Relaxed structures: Al4GeSiS10

One point defect at a time was put into Al4GeSiS10: S vacancy (site 4 of 8); S vacancy (site 5 of 8); S interstitial. The perfect cell has 32 atoms. Its lattice was held, and the atoms relaxed.

A neutral S vacancy (site 4 of 8) in Al4GeSiS10 (Pmn21), 32-atom cell, relaxed in PBE (GPAW):
31
Lattice="-7.1794 0 0 0 0 -9.7964 0 -9.9672 0" pbc="T T T"
S -3.59 -8.371 -8.969
S -5.242 -5.234 -9.044
S -1.937 -5.234 -9.044
S -3.59 -1.759 -8.556
Si -3.59 -6.4 -8.279
S 0 -2.093 -8.33
Al 0 -5.848 -8.181
Ge -3.59 -0.985 -6.385
Al 0 -1.077 -6.273
S -5.385 -9.612 -6.21
S -1.794 -9.612 -6.21
S 0 -6.758 -6.197
S -3.59 -6.472 -6.091
S -3.59 -3.059 -5.625
Al -5.398 -7.368 -4.74
Al -1.781 -7.368 -4.74
S 0 -2.041 -4.222
S 0 -8.282 -3.548
Al -3.59 -3.827 -3.517
S -3.59 -7.972 -3.363
S -5.45 -5.228 -3.407
S -1.73 -5.228 -3.407
Si 0 -3.925 -3.326
S -5.507 -0.268 -1.567
S -1.672 -0.268 -1.567
S -3.59 -3.025 -1.42
Al -3.59 -9.042 -1.33
S 0 -3.417 -1.186
Ge 0 -8.551 -1.129
Al -5.421 -2.12 -0.188
Al -1.759 -2.12 -0.188

A neutral S vacancy (site 5 of 8) in Al4GeSiS10 (Pmn21), 32-atom cell, relaxed in PBE (GPAW):
31
Lattice="-7.1794 0 0 0 0 -9.7964 0 -9.9672 0" pbc="T T T"
Al -5.359 -2.77 -9.65
Al -1.82 -2.77 -9.65
S -3.59 -7.787 -9.141
S -3.59 -1.53 -8.659
Al 0 -5.946 -8.477
S 0 -1.792 -8.47
S -5.299 -4.668 -8.215
S -1.88 -4.668 -8.215
Si -3.59 -6.127 -7.777
S -5.373 -9.567 -6.409
S -1.807 -9.567 -6.409
S 0 -6.908 -6.388
Ge -3.59 -0.994 -6.444
Al 0 -1.073 -6.299
S -3.59 -2.994 -5.552
Al -5.494 -7.561 -4.898
Al -1.686 -7.561 -4.898
S 0 -2.02 -4.225
S 0 -8.533 -3.702
S -3.59 -8.019 -3.682
S -5.462 -5.282 -3.684
S -1.718 -5.282 -3.684
Al -3.59 -3.923 -3.508
Si 0 -3.971 -3.429
Ge 0 -8.91 -1.403
Al -3.59 -8.777 -1.354
S -3.59 -3.173 -1.385
S -5.373 -0.248 -1.403
S -1.806 -0.248 -1.403
S 0 -3.517 -1.259
S 0 -6.81 -0.761

A neutral S interstitial in Al4GeSiS10 (Pmn21), 32-atom cell, relaxed in PBE (GPAW):
33
Lattice="-7.1794 0 0 0 0 -9.7964 0 -9.9672 0" pbc="T T T"
Al -5.383 -2.508 -9.752
Al -1.796 -2.508 -9.752
S -3.59 -7.623 -8.882
S -3.59 -1.465 -8.627
Al 0 -5.98 -8.428
S 0 -1.829 -8.392
S -5.344 -4.53 -8.267
S -1.835 -4.53 -8.267
Si -3.59 -5.734 -7.98
S -5.437 -9.556 -6.552
S -1.743 -9.556 -6.552
Ge -3.59 -0.915 -6.419
S 0 -6.78 -6.317
Al 0 -1.093 -6.247
S -3.59 -6.4 -5.94
S -3.59 -2.907 -5.53
Al -5.402 -7.656 -5.033
Al -1.778 -7.656 -5.033
S 0 -1.976 -4.169
S -3.59 -8.67 -3.943
S 0 -8.458 -3.722
S -5.47 -5.211 -3.573
S -1.709 -5.211 -3.573
Al -3.59 -3.883 -3.49
Si 0 -3.937 -3.341
Al -3.59 -9.065 -1.741
Ge 0 -8.872 -1.449
S -3.59 -3.05 -1.391
S -5.447 -0.334 -1.327
S -1.732 -0.334 -1.327
S 0 -3.479 -1.184
S -3.59 -6.978 -1.076
S 0 -6.804 -0.708
